Relaxed structures: Mg4SnZnO6

Hydrostatic pressure was applied to Mg4SnZnO6. The atoms and the lattice relaxed at each pressure.

Mg4SnZnO6 (P2/m), at 2 GPa, relaxed in PBEsol (VASP):
{"group": "P2/m", "cell": {"a": 5.321, "b": 3.043, "c": 7.733, "beta": 90.73}, "sites": [["Mg", "2m", 0.3299, 0, 0.3448], ["Mg", "2n", 0.1677, 0.5, 0.6547], ["O", "1c", 0, 0, 0.5], ["O", "1h", 0.5, 0.5, 0.5], ["O", "2m", 0.3273, 0, 0.7919], ["O", "2n", 0.1403, 0.5, 0.1805], ["Sn", "1e", 0.5, 0.5, 0], ["Zn", "1a", 0, 0, 0]]}

Mg4SnZnO6 (P2/m), at 4 GPa, relaxed in PBEsol (VASP):
{"group": "P2/m", "cell": {"a": 5.297, "b": 3.03, "c": 7.703, "beta": 90.62}, "sites": [["Mg", "2m", 0.33, 0, 0.3445], ["Mg", "2n", 0.1674, 0.5, 0.6543], ["O", "1c", 0, 0, 0.5], ["O", "1h", 0.5, 0.5, 0.5], ["O", "2m", 0.326, 0, 0.7921], ["O", "2n", 0.141, 0.5, 0.1811], ["Sn", "1e", 0.5, 0.5, 0], ["Zn", "1a", 0, 0, 0]]}

Mg4SnZnO6 (P2/m), at 6 GPa, relaxed in PBEsol (VASP):
{"group": "P2/m", "cell": {"a": 5.273, "b": 3.017, "c": 7.675, "beta": 90.53}, "sites": [["Mg", "2m", 0.3301, 0, 0.3443], ["Mg", "2n", 0.1671, 0.5, 0.6539], ["O", "1c", 0, 0, 0.5], ["O", "1h", 0.5, 0.5, 0.5], ["O", "2m", 0.3248, 0, 0.7922], ["O", "2n", 0.1417, 0.5, 0.1817], ["Sn", "1e", 0.5, 0.5, 0], ["Zn", "1a", 0, 0, 0]]}
